Computed properties of Sc3In2GaN6 (P3m1)

Sc3In2GaN6 was built from ScInN2 (P3m1; itself made from InN by substitution) by replacing 33.3% of the In by Ga in an ordered pattern.

We optimised the atoms and lattice with plane-wave PBEsol, keeping the symmetry. We then ran the hybrid PBEsol0 on the result. For comparison we relaxed it with the machine-learned potential PET-OMAD-S.

Computing times, on virtual CPUs of a shared Intel Xeon (Granite Rapids) server
Method | k-points | One run
PBEsol | 8×8×2 | 67 s on 1 CPU
r2SCAN | 8×8×2 | 34 s on 1 CPU
PBEsol0 | 4×4×1 | 90 s on 1 CPU
PET-OMAD-S | n/a | under 1 s on 1 CPU
One run is the wall time to compute the 12-atom cell from scratch, at fixed geometry with those k-points, plus any analysis of its bands, orbitals and charges, which differs between methods.

Trigonal, P3m1 (No. 156), with a = 3.504 Å, c = 15.796 Å
N 1b (1/3, 2/3, 0.3013), 1a (0, 0, 0.1492), 1b (1/3, 2/3, 0.6187), 1a (0, 0, 0.4579), 1b (1/3, 2/3, 0.9668), 1a (0, 0, 0.7853)
Sc 1b (1/3, 2/3, 0.4875), 1a (0, 0, 0.3268), 1a (0, 0, 0.6515)
Ga 1b (1/3, 2/3, 0.1787)
In 1a (0, 0, 0.0088), 1b (1/3, 2/3, 0.8275)

Property | Method and value
Band gap (eV) | PBEsol gives 0.96, PBEsol0 gives 2.54
Formation energy (eV/atom) | PBEsol gives −0.954, PET-OMAD-S gives −0.978
Volume per atom (Å³) | PBEsol gives 14.00, PET-OMAD-S gives 14.06
Bulk modulus (GPa) | PBEsol gives 137, PET-OMAD-S gives 140
Harmonic-mean electron mass (m_e) | PBEsol gives 0.256
Harmonic-mean hole mass (m_e) | PBEsol gives 0.58

In PBEsol the gap is direct; the valence edge is mainly N p.

At 0 K, PBEsol finds no imaginary vibration at the zone centre. Its PBEsol energy of mixing from ScInN2 and ScGaN2 in the P3m1 structure is +14 meV/atom.